Trigonal Y6FeCo2Ni15 from first principles

The starting structure is that of Y2CoNi5 (R3m), with the Co on one of its sites replaced by Fe.

Method
VASP relaxed the atoms and the lattice in PBE, with PBE PAW potentials (Fe_pv, Co, Ni_pv, Y_sv), a 520 eV cutoff, Gaussian smearing of 0.1 eV and 6×6×6 k-points along the computed cell's own vectors. The spins are collinear and spin–orbit coupling is left out, so no moment has an orbital part. An atom's moment is the part within a sphere round it, so the atoms' moments needn't add up to the cell's. In a test, such moments on V to Ni lay typically 0.2 to 0.4 μB from measured ordered moments. In a test, a search of spin orders like the one below ended with antiparallel spins for three in four known antiferromagnets, and with parallel ones for seven in eight ferromagnets.

Computing times, on virtual CPUs of a shared Intel Xeon server
Method | k-points | Work | Runs | Total CPU time
PBE (VASP) | 6×6×6 | 1 cell of 24 atoms, relaxed | 4 | 24 h
A total includes any relaxation, mostly from another method's geometry, and further runs for band edges, spin states, other properties or references, whose cells and meshes can differ.

The PBE formation energy is against the pure elements, each relaxed by the same method, and has no fitted corrections. In a test on known compounds, such values lay typically 0.05 eV per atom from measured enthalpies, and over 0.18 in one case of ten. It doesn't show whether the crystal is stable against other compounds.

Structure
The crystal is trigonal (R3m). Its 24-atom cell in fractional coordinates:
a, b, c = 4.977, 4.977, 16.415 Å; α, β, γ = 90°, 98.72°, 120°
Fe 0.5 0.25 0.75
Co 0.6672 0.3336 0.0007
Co 0.5004 0.7502 0.2506
Ni 0.5836 0.041 0.6246
Ni 0.5808 0.5413 0.1221
Ni 0.082 0.041 0.6246
Ni 0.0826 0.5413 0.1221
Ni 0.5836 0.5426 0.6246
Ni 0.5808 0.0395 0.1221
Ni 0.4177 0.4589 0.8766
Ni 0.4177 0.959 0.3767
Ni 0.9179 0.4589 0.8766
Ni 0.9179 0.959 0.3767
Ni 0.4177 0.9588 0.8766
Ni 0.4177 0.4588 0.3767
Ni 0.3331 0.6665 0.9996
Ni 0.3334 0.1667 0.5002
Ni 0.667 0.8335 0.5005
Y 0.1384 0.5692 0.7077
Y 0.1396 0.0698 0.2094
Y 0.8612 0.9306 0.7918
Y 0.8601 0.43 0.2901
Y 0.0002 0.0001 0.0003
Y 0.9994 0.4997 0.4991

Spin moments in μB, in the same order of atoms:
PBE: 2.26 1.36 0.73 0.25 0.29 0.25 0.29 0.25 0.29 0.32 0.18 0.32 0.18 0.32 0.18 0.19 0.14 0.12 −0.17 −0.12 −0.17 −0.10 −0.10 −0.05

Results
Net spin moment of the 24-atom cell: PBE gives 6.68 μB
Formation energy: PBE gives −0.333 eV/atom
Volume: PBE gives 14.45 Å³ per atom

In PBE the state given has parallel spins, and no gap or one of under 0.1 eV. Its spins started with sizes of 3 μB on Fe, 2.5 μB on Co and 1.5 μB on Ni. The crystal was first relaxed from a start with parallel spins, and two other patterns of signs were then tried at that geometry. The first state is the one given. The nearest other had antiparallel spins that don't cancel, with a net moment of 3.85 μB for this cell, and lay 5 meV per atom of Co or Fe above it. So small a difference leaves the true order open. The relaxation kept the symmetry of the atoms and their starting spins. Any distortions of under 0.02 Å were then averaged out.